Computed properties of Y3InO6 (R3)

This crystal was derived from In2O3 (R-3c) by replacing 75% of the In by Y in an ordered pattern.

HSE06: hybrid DFT (our DFT code), gave the structure
r2SCAN: meta-GGA DFT (our DFT code), relaxed for itself
MACE-MPA-0: machine-learned potential, relaxed for itself

Computing times, on virtual CPUs of a shared AMD EPYC server
Method | k-points | One run
HSE06 (our DFT code) | 6×6×6 | 87 s on 4 CPUs
r2SCAN (our DFT code) | 6×6×6 | 72 s on 1 CPU
mBJ (VASP) | 6×6×6 | not given
HSEsol (our DFT code) | 3×3×3 | 56 s on 1 CPU
HSE06+BSE (VASP) | 5×5×5 | not given
MACE-MPA-0 | n/a | under 1 s on 1 CPU
One run is the wall time to compute the 10-atom cell from scratch, at fixed geometry with those k-points, plus any analysis of its bands, orbitals and charges, which differs between methods. Semilocal runs correct the energies, forces and stresses of HSEsol (our DFT code) for a coarse k-mesh, and a single run's time leaves them out. The time of a method with +BSE in its name includes its semilocal bands and screening, but not the run whose gap it borrows.

Property | Method and value
Band gap (eV) | HSE06 gives 5.28, r2SCAN gives 4.26
Formation energy (eV/atom) | HSE06 gives −3.154, r2SCAN gives −3.320, MACE-MPA-0 gives −3.168
Volume per atom (Å³) | HSE06 gives 14.03, r2SCAN gives 14.11, MACE-MPA-0 gives 14.56
Bulk modulus (GPa) | MACE-MPA-0 gives 140

In HSE06 the gap is indirect. Excitons were added by the Bethe-Salpeter equation (HSE06+BSE, in VASP), on r2SCAN bands moved rigidly to the gap of HSE06. The equation's k-mesh and limited bands can put its refractive index 5% off, or 10% near the absorption edge. HSE06's gap is often 1 to 3 eV too narrow in a wide-gap crystal, and about 1 eV in a thin film, which puts the excitons too low by as much, and an index up to 15% too high. In HSE06+BSE, the mean refractive index at 589 nm is 2.04.

At 0 K, HSE06 finds no imaginary vibration at the zone centre. Its HSE06 energy of mixing from In2O3 and Y2O3 in the R-3c structure is +14 meV/atom.

The crystal is trigonal (R3). Its primitive cell in JSON:
{"lattice_angstrom": [[2.8477, 1.6441, 4.9935], [-2.8477, 1.6441, 4.9935], [0.0, -3.2882, 4.9935]], "species": ["O", "O", "O", "O", "O", "O", "Y", "Y", "Y", "In"], "fractional": [[0.0558, 0.4596, 0.7352], [0.9632, 0.5442, 0.2462], [0.7352, 0.0558, 0.4596], [0.2462, 0.9632, 0.5442], [0.4596, 0.7352, 0.0558], [0.5442, 0.2462, 0.9632], [0.6419, 0.6419, 0.6419], [0.8583, 0.8583, 0.8583], [0.1408, 0.1408, 0.1408], [0.3547, 0.3547, 0.3547]]}